Relaxed structures: Ni6In2SnSb

In Ni6In2SnSb, one In atom in 6 (site 2 of 2) was replaced by Al or Pb. All runs used one cell of 30 atoms, in which the atoms and the lattice relaxed.

Ni6In2SnSb (P2), relaxed in r2SCAN:
{"group": "P2", "cell": {"a": 4.155, "b": 7.198, "c": 5.141, "beta": 90.01}, "sites": [["In", "1a", 0, 0.4953, 0], ["In", "1c", 0.5, 0.0048, 0], ["Ni", "1b", 0, 0.5026, 0.5], ["Ni", "1d", 0.5, 0.9976, 0.5], ["Ni", "2e", 0, 0.1641, 0.2571], ["Ni", "2e", 0.5, 0.6691, 0.7457], ["Sb", "1b", 0, 0.8336, 0.5], ["Sn", "1d", 0.5, 0.3333, 0.5]]}

Ni6In2SnSb (P2), relaxed in PBEsol:
{"group": "P2", "cell": {"a": 4.141, "b": 7.17, "c": 5.112, "beta": 90.02}, "sites": [["In", "1a", 0, 0.4959, 0], ["In", "1c", 0.5, 0.0043, 0], ["Ni", "1b", 0, 0.5025, 0.5], ["Ni", "1d", 0.5, 0.9975, 0.5], ["Ni", "2e", 0, 0.1642, 0.2561], ["Ni", "2e", 0.5, 0.669, 0.7464], ["Sb", "1b", 0, 0.8336, 0.5], ["Sn", "1d", 0.5, 0.3332, 0.5]]}

Ni6In2SnSb (P2), relaxed in HSE06:
{"group": "P2", "cell": {"a": 4.143, "b": 7.174, "c": 5.162, "beta": 90.01}, "sites": [["In", "1a", 0, 0.4953, 0], ["In", "1c", 0.5, 0.0052, 0], ["Ni", "1b", 0, 0.5032, 0.5], ["Ni", "1d", 0.5, 0.997, 0.5], ["Ni", "2e", 0, 0.1632, 0.2596], ["Ni", "2e", 0.4999, 0.6696, 0.257], ["Sb", "1b", 0, 0.8338, 0.5], ["Sn", "1d", 0.5, 0.3331, 0.5]]}

Ni6In2SnSb (started in P2), relaxed in HSE12:
{"group": "Pmm2", "cell": {"a": 4.131, "b": 5.154, "c": 7.151}, "sites": [["In", "1a", 0, 0, 0.4953], ["In", "1c", 0.5, 0, 0.0053], ["Ni", "1b", 0, 0.5, 0.5034], ["Ni", "1d", 0.5, 0.5, 0.9969], ["Ni", "2g", 0, 0.2602, 0.163], ["Ni", "2h", 0.5, 0.2575, 0.6698], ["Sb", "1b", 0, 0.5, 0.8339], ["Sn", "1d", 0.5, 0.5, 0.3331]]}

Al substituting for In (site 2 of 2) in Ni6In2SnSb (P2), 1 in 6, relaxed in r2SCAN:
30
Lattice="-4.1516 -5.0974 0 0 0 -7.18 8.2983 -5.0934 0" pbc="T T T"
In -2.075 -5.093 -7.141
In 2.073 -5.095 -7.148
In 6.222 -5.098 -7.141
Ni 0.004 -6.401 -5.999
Ni 4.145 -6.421 -6.002
Ni 0.002 -3.769 -6.002
Ni 4.143 -3.79 -5.999
Ni 4.149 -8.922 -5.927
Ni -0.002 -1.269 -5.927
Sn 2.072 -7.658 -4.787
Sn -2.076 -2.549 -4.783
Sn 2.074 -2.533 -4.787
Ni 4.147 -7.774 -3.574
In 0.002 -5.061 -3.621
In 4.145 -5.13 -3.621
Ni 4.149 -2.547 -3.569
Ni 0 -2.417 -3.574
Al 0 0 -3.633
Ni 2.127 -8.942 -2.409
Ni 2.077 -6.405 -2.381
Ni 6.272 -6.364 -2.408
Ni -2.126 -3.827 -2.408
Ni 2.07 -3.786 -2.381
Ni 2.02 -1.249 -2.409
Sb 4.152 -7.653 -1.2
Sb -0.005 -2.537 -1.2
Sb 4.149 -2.547 -1.195
Ni 2.078 -7.654 -0.023
Ni -2.076 -2.549 -0.02
Ni 2.069 -2.537 -0.023

Al substituting for In (site 2 of 2) in Ni6In2SnSb (P2), 1 in 6, relaxed in PBEsol:
30
Lattice="-4.1387 -5.0721 0 0 0 -7.1532 8.2718 -5.0675 0" pbc="T T T"
In -2.068 -5.068 -7.119
In 2.067 -5.07 -7.125
In 6.201 -5.072 -7.119
Ni 0.004 -6.364 -5.975
Ni 4.131 -6.384 -5.981
Ni 0.002 -3.756 -5.981
Ni 4.129 -3.776 -5.975
Ni 4.136 -8.88 -5.907
Ni -0.003 -1.26 -5.907
Sn 2.066 -7.621 -4.769
Sn -2.069 -2.536 -4.766
Sn 2.067 -2.518 -4.769
Ni 4.134 -7.723 -3.561
In 4.132 -5.102 -3.603
In 0.001 -5.037 -3.603
Ni 4.136 -2.534 -3.558
Ni -0.001 -2.417 -3.561
Al 0 0 -3.612
Ni 2.117 -8.898 -2.399
Ni 2.069 -6.368 -2.373
Ni 6.251 -6.331 -2.398
Ni -2.118 -3.809 -2.398
Ni 2.064 -3.771 -2.373
Ni 2.017 -1.242 -2.399
Sb 4.138 -7.622 -1.194
Sb -0.005 -2.517 -1.194
Sb 4.136 -2.534 -1.192
Ni 2.07 -7.614 -0.023
Ni -2.069 -2.536 -0.02
Ni 2.064 -2.525 -0.023

Al substituting for In (site 2 of 2) in Ni6In2SnSb (P2), 1 in 6, relaxed in HSE06:
30
Lattice="-4.1409 -5.1171 0 0 0 -7.1549 8.275 -5.1115 0" pbc="T T T"
In -2.065 -5.112 -7.113
In 2.067 -5.114 -7.12
In 6.199 -5.117 -7.113
Ni 4.132 -6.457 -5.987
Ni 0.005 -6.438 -5.982
Ni 0.002 -3.772 -5.987
Ni 4.129 -3.791 -5.982
Ni 4.138 -8.939 -5.918
Ni -0.004 -1.29 -5.918
Sn 2.066 -7.687 -4.77
Sn -2.07 -2.559 -4.768
Sn 2.069 -2.541 -4.77
Ni 4.136 -7.821 -3.558
In 0.006 -5.079 -3.606
In 4.128 -5.15 -3.606
Ni -0.002 -2.408 -3.558
Al 0 0 -3.63
Ni 4.138 -2.556 -3.55
Ni 2.115 -8.962 -2.395
Ni 2.073 -6.443 -2.369
Ni 6.244 -6.404 -2.395
Ni -2.11 -3.825 -2.395
Ni 2.061 -3.786 -2.369
Ni 2.019 -1.267 -2.395
Sb 4.14 -7.689 -1.195
Sb 4.138 -2.556 -1.185
Sb -0.005 -2.54 -1.195
Ni 2.073 -7.682 -0.026
Ni -2.07 -2.559 -0.025
Ni 2.062 -2.546 -0.026

Al substituting for In (site 2 of 2) in Ni6In2SnSb (P2), 1 in 6, relaxed in HSE12:
30
Lattice="-4.1301 -5.1097 0 0 0 -7.1322 8.2535 -5.1041 0" pbc="T T T"
In -2.057 -5.105 -7.089
In 2.062 -5.107 -7.097
In 6.18 -5.109 -7.089
Ni 0.005 -6.432 -5.964
Ni 4.121 -6.45 -5.968
Ni 0.003 -3.764 -5.968
Ni 4.118 -3.782 -5.964
Ni 4.127 -8.921 -5.904
Ni -0.004 -1.292 -5.904
Sn 2.06 -7.676 -4.754
Sn -2.065 -2.555 -4.753
Sn 2.063 -2.538 -4.754
In 0.008 -5.071 -3.594
In 4.116 -5.143 -3.594
Al 0 0 -3.623
Ni 4.125 -7.816 -3.546
Ni 4.127 -2.552 -3.537
Ni -0.002 -2.398 -3.546
Ni 2.106 -8.946 -2.385
Ni 2.069 -6.436 -2.36
Ni 6.223 -6.398 -2.386
Ni -2.099 -3.816 -2.386
Ni 2.055 -3.778 -2.36
Ni 2.017 -1.268 -2.385
Sb 4.129 -7.682 -1.19
Sb 4.127 -2.552 -1.18
Sb -0.005 -2.532 -1.19
Ni 2.067 -7.671 -0.027
Ni -2.065 -2.555 -0.026
Ni 2.056 -2.543 -0.027

Pb substituting for In (site 2 of 2) in Ni6In2SnSb (P2), 1 in 6, relaxed in r2SCAN:
30
Lattice="-4.1602 -5.1602 0 0 0 -7.1999 8.3211 -5.1608 0" pbc="T T T"
In -2.098 -5.162 -7.17
In 2.08 -5.161 -7.164
In 6.259 -5.159 -7.17
Ni 4.159 -8.982 -6.029
Ni -0.013 -6.489 -6.021
Ni 4.17 -6.478 -6.014
Ni -0.009 -3.843 -6.014
Ni 4.174 -3.832 -6.021
Ni 0.002 -1.339 -6.029
Sn 2.073 -7.658 -4.803
Sn 2.088 -2.663 -4.803
Sn -2.08 -2.58 -4.812
Ni 4.16 -7.712 -3.582
In -0.014 -5.175 -3.637
In 4.175 -5.146 -3.637
Ni 0.001 -2.609 -3.582
Ni 4.161 -2.58 -3.577
Pb 0 0 -3.624
Ni 2.081 -8.993 -2.38
Ni 2.078 -6.468 -2.377
Ni 6.242 -6.479 -2.381
Ni 2.083 -3.853 -2.377
Ni -2.081 -3.842 -2.381
Ni 2.08 -1.328 -2.38
Sb 4.159 -7.643 -1.19
Sb 0.002 -2.678 -1.19
Sb 4.161 -2.58 -1.194
Ni 2.08 -7.751 -0.017
Ni -2.08 -2.58 -0.026
Ni 2.081 -2.57 -0.017

Pb substituting for In (site 2 of 2) in Ni6In2SnSb (P2), 1 in 6, relaxed in PBEsol:
30
Lattice="-4.1463 -5.1313 0 0 0 -7.1733 8.2917 -5.1306 0" pbc="T T T"
In -2.091 -5.133 -7.147
In 2.073 -5.131 -7.141
In 6.237 -5.128 -7.147
Ni 4.142 -8.934 -6.007
Ni -0.014 -6.447 -5.998
Ni 4.155 -6.436 -5.992
Ni -0.01 -3.826 -5.992
Ni 4.16 -3.815 -5.998
Ni 0.003 -1.328 -6.007
Sn 2.066 -7.619 -4.785
Sn -2.073 -2.566 -4.793
Sn 2.079 -2.642 -4.785
Ni 4.145 -7.669 -3.569
In -0.015 -5.145 -3.618
In 4.161 -5.117 -3.618
Ni 0.001 -2.593 -3.569
Ni 4.146 -2.565 -3.565
Pb 0 0 -3.61
Ni 2.072 -8.945 -2.371
Ni 2.07 -6.427 -2.37
Ni 6.22 -6.439 -2.372
Ni -2.075 -3.823 -2.372
Ni 2.076 -3.835 -2.37
Ni 2.074 -1.317 -2.371
Sb 4.143 -7.609 -1.186
Sb 0.002 -2.653 -1.186
Sb 4.146 -2.565 -1.19
Ni 2.072 -7.704 -0.017
Ni -2.073 -2.566 -0.025
Ni 2.074 -2.558 -0.017

Pb substituting for In (site 2 of 2) in Ni6In2SnSb (P2), 1 in 6, relaxed in HSE06:
30
Lattice="-4.1519 -5.1772 0 0 0 -7.1655 8.3052 -5.1784 0" pbc="T T T"
In -2.095 -5.18 -7.131
In 2.077 -5.178 -7.126
In 6.248 -5.176 -7.131
Ni 4.15 -9.007 -5.998
Ni -0.013 -6.523 -5.999
Ni 4.163 -6.515 -5.99
Ni -0.009 -3.84 -5.99
Ni 4.166 -3.833 -5.999
Ni 0.003 -1.348 -5.998
Sn 2.069 -7.69 -4.781
Sn 2.084 -2.666 -4.781
Sn -2.076 -2.589 -4.788
Ni 4.151 -7.736 -3.561
In -0.013 -5.192 -3.622
In 4.166 -5.163 -3.622
Ni 0.002 -2.62 -3.561
Ni 4.153 -2.589 -3.556
Pb 0 0 -3.604
Ni 2.084 -9.018 -2.369
Ni 2.074 -6.506 -2.362
Ni 6.236 -6.509 -2.37
Ni -2.083 -3.846 -2.37
Ni 2.079 -3.85 -2.362
Ni 2.069 -1.337 -2.369
Sb 4.153 -7.663 -1.18
Sb 0 -2.693 -1.18
Sb 4.153 -2.589 -1.185
Ni 2.078 -7.776 -0.025
Ni -2.076 -2.589 -0.03
Ni 2.075 -2.58 -0.025

Pb substituting for In (site 2 of 2) in Ni6In2SnSb (P2), 1 in 6, relaxed in HSE12:
30
Lattice="-4.1419 -5.1691 0 0 0 -7.1417 8.2834 -5.1687 0" pbc="T T T"
In -2.092 -5.172 -7.106
In 2.071 -5.169 -7.1
In 6.233 -5.166 -7.106
Ni 4.138 -8.99 -5.978
Ni -0.014 -6.515 -5.981
Ni 4.151 -6.507 -5.971
Ni -0.01 -3.831 -5.971
Ni 4.155 -3.823 -5.981
Ni 0.004 -1.348 -5.978
Sn 2.062 -7.677 -4.766
Sn 2.08 -2.661 -4.766
Sn -2.071 -2.585 -4.772
In -0.014 -5.184 -3.612
In 4.156 -5.154 -3.612
Pb 0 0 -3.591
Ni 4.139 -7.722 -3.548
Ni 0.003 -2.616 -3.548
Ni 4.142 -2.584 -3.541
Ni 2.079 -9.002 -2.361
Ni 2.068 -6.497 -2.354
Ni 6.221 -6.499 -2.362
Ni -2.08 -3.839 -2.362
Ni 2.073 -3.84 -2.354
Ni 2.062 -1.336 -2.361
Sb 4.143 -7.644 -1.175
Sb -0.001 -2.694 -1.175
Sb 4.142 -2.584 -1.179
Ni 2.073 -7.763 -0.027
Ni -2.071 -2.585 -0.031
Ni 2.068 -2.575 -0.027
